Relaxed structures: HfSnSe4

One point defect at a time was put into HfSnSe4: Hf-on-Sn antisite; Hf vacancy; H interstitial. The perfect cell has 24 atoms. Its lattice was held, and the atoms relaxed.

A neutral Hf-on-Sn antisite in HfSnSe4 (P-3m1), 24-atom cell, relaxed in PBE+D3(BJ) (VASP):
{"group": "P-3m1", "cell": {"a": 7.541, "c": 12.192}, "sites": [["Hf", "1a", 0, 0, 0], ["Hf", "1b", 0, 0, 0.5], ["Hf", "3f", 0, 0.5, 0.5], ["Se", "2d", "1/3", "2/3", 0.1318], ["Se", "2d", "1/3", "2/3", 0.6275], ["Se", "6i", 0.1636, 0.3272, 0.8675], ["Se", "6i", 0.1665, 0.333, 0.3718], ["Sn", "3e", 0, 0.5, 0]]}

A neutral Hf vacancy in HfSnSe4 (P-3m1), 24-atom cell, spin-polarized, relaxed in PBE+D3(BJ) (VASP):
{"group": "P-3m1", "cell": {"a": 7.541, "c": 12.192}, "sites": [["Hf", "3f", 0, 0.5, 0.5], ["Se", "2d", "1/3", "2/3", 0.1361], ["Se", "2d", "1/3", "2/3", 0.6298], ["Se", "6i", 0.1661, 0.3321, 0.3793], ["Se", "6i", 0.1667, 0.3334, 0.8666], ["Sn", "1a", 0, 0, 0], ["Sn", "3e", 0, 0.5, 0]]}
